MnAu4CuGa2 (P4/mmm)

MnAu4CuGa2 was modelled from MnRh4CuGa2 (P4/mmm) by replacing Rh by Au.

The geometry is from PBEsol (VASP, 500 eV cutoff) under symmetry constraints. Values from the machine-learned potential PET-OMat-S follow a separate relaxation.

Computing times, on virtual CPUs of a shared Intel Xeon server
Method | k-points | One run
PBEsol (VASP) | 9×9×7 | not given
rMS-RPBEl (VASP) | 9×9×7 | not given
SCAN (VASP) | 9×9×7 | not given
PET-OMat-S | n/a | under 1 s on 1 CPU
PBEsol+DMFT (w2dynamics) | 8×8×6 | 6.2 min on 8 CPUs
One run is the wall time to compute the 8-atom cell from scratch, at fixed geometry with those k-points, plus any analysis of its bands, orbitals and charges, which differs between methods. DMFT's k-points and times are for primitive cells, which can have fewer atoms, and one run covers its bands and all the iterations of its loop.

A machine-learned potential finds that this structure, once disturbed, distorts and gains at least 8 meV per atom. The formation energy's elemental references include antiferromagnetic fcc Mn. The anisotropy is the energy with the spins across an axis, as a mean over such directions, less that with them along it. Here that axis is the crystal's main axis of symmetry. It is the spin-orbit part alone, with no dipolar or shape energy, for a perfectly ordered crystal at 0 K, from the magnetic force theorem on a finer k-mesh than the one listed (in the first method, 14×14×11). In tests on 17 metals, PBEsol gave the measured sign for 16, but came within a factor of two for only 10. Bulk MnAu4CuGa2 was computed with parallel spins. At its relaxed geometry under PBEsol, the lower of two antiparallel starts ends about 15 meV per magnetic atom lower, so the moment, gap and stability given are not the ground state's.

The crystal is tetragonal (P4/mmm). Its primitive cell in extended XYZ format, in Å:
8
Lattice="4.5958 0 0 0 4.5958 0 0 0 5.8602" pbc="T T T"
Mn 0 0 0
Cu 2.298 2.298 2.93
Ga 0 0 2.93
Ga 2.298 2.298 0
Au 0 2.298 1.47
Au 0 2.298 4.39
Au 2.298 0 1.47
Au 2.298 0 4.39

Method | Formation energy (eV/atom) | Spin moment per atom (μB) | Volume per atom (Å³) | Magnetocrystalline anisotropy (positive for an easy axis), in meV/atom
PBEsol | −0.102 | 0.48 | 15.47 | 0.049
PET-OMat-S | −0.116 | n/a | 16.28 | n/a

It has no band gap in PBEsol. In GPAW, PBEsol gives a magnetocrystalline anisotropy (positive for an easy axis) of 0.028 meV/atom. With levels on about a quarter more k-points along each axis than its usual fine mesh, PBEsol gives a magnetocrystalline anisotropy (positive for an easy axis) of 0.076 meV/atom. Dynamical mean-field theory (PBEsol+DMFT in w2dynamics; U = 6 eV and J = 0.76 eV on Mn d) describes the paramagnet at 600 K. Such results depend on U and J. The paramagnet is a bad metal, in which d electrons of Mn scatter too strongly to form quasiparticles, so it has no mass enhancement. It has unscreened d moments of up to 3.7 μB.

At 0 K, PET-OMat-S finds a vibration that is very soft or unstable.